Relaxed structures: CuGaI4

One point defect at a time was put into CuGaI4: Cu vacancy; Ga-on-Cu antisite; Ga vacancy. The perfect cell has 30 atoms. Its lattice was held, and the atoms relaxed.

A neutral Cu vacancy in CuGaI4 (I-4), 30-atom cell, relaxed in PBEsol (VASP):
{"group": "I-4", "cell": {"a": 13.696, "c": 11.325}, "sites": [["Cu", "8g", 0.0995, 0.3001, 0], ["Ga", "2d", 0, 0.5, 0.75], ["Ga", "8g", 0.0958, 0.7967, 0.2518], ["I", "8g", 0.0423, 0.1524, 0.3835], ["I", "8g", 0.0485, 0.6482, 0.6218], ["I", "8g", 0.0539, 0.6504, 0.1156], ["I", "8g", 0.0552, 0.1487, 0.8775], ["I", "8g", 0.2472, 0.2517, 0.126]]}

A neutral Ga-on-Cu antisite in CuGaI4 (I-4), 30-atom cell, relaxed in PBEsol (VASP):
{"group": "I-4", "cell": {"a": 13.696, "c": 11.325}, "sites": [["Cu", "8g", 0.1027, 0.803, 0.7464], ["Ga", "2b", 0, 0, 0.5], ["Ga", "2c", 0, 0.5, 0.25], ["Ga", "8g", 0.0936, 0.29, 0.9885], ["I", "8g", 0.0486, 0.1515, 0.3793], ["I", "8g", 0.053, 0.1443, 0.8539], ["I", "8g", 0.06, 0.6453, 0.6341], ["I", "8g", 0.0643, 0.6754, 0.1009], ["I", "8g", 0.2351, 0.2569, 0.1332]]}

A neutral Ga vacancy in CuGaI4 (I-4), 30-atom cell, spin-polarized, relaxed in PBEsol (VASP):
{"group": "I-4", "cell": {"a": 13.696, "c": 11.325}, "sites": [["Cu", "2a", 0, 0, 0], ["Cu", "8g", 0.0986, 0.3079, 0.5013], ["Ga", "8g", 0.1055, 0.8053, 0.758], ["I", "8g", 0.0338, 0.6082, 0.1051], ["I", "8g", 0.0453, 0.1535, 0.8838], ["I", "8g", 0.0467, 0.1608, 0.3652], ["I", "8g", 0.056, 0.6605, 0.6285], ["I", "8g", 0.249, 0.7502, 0.3874]]}
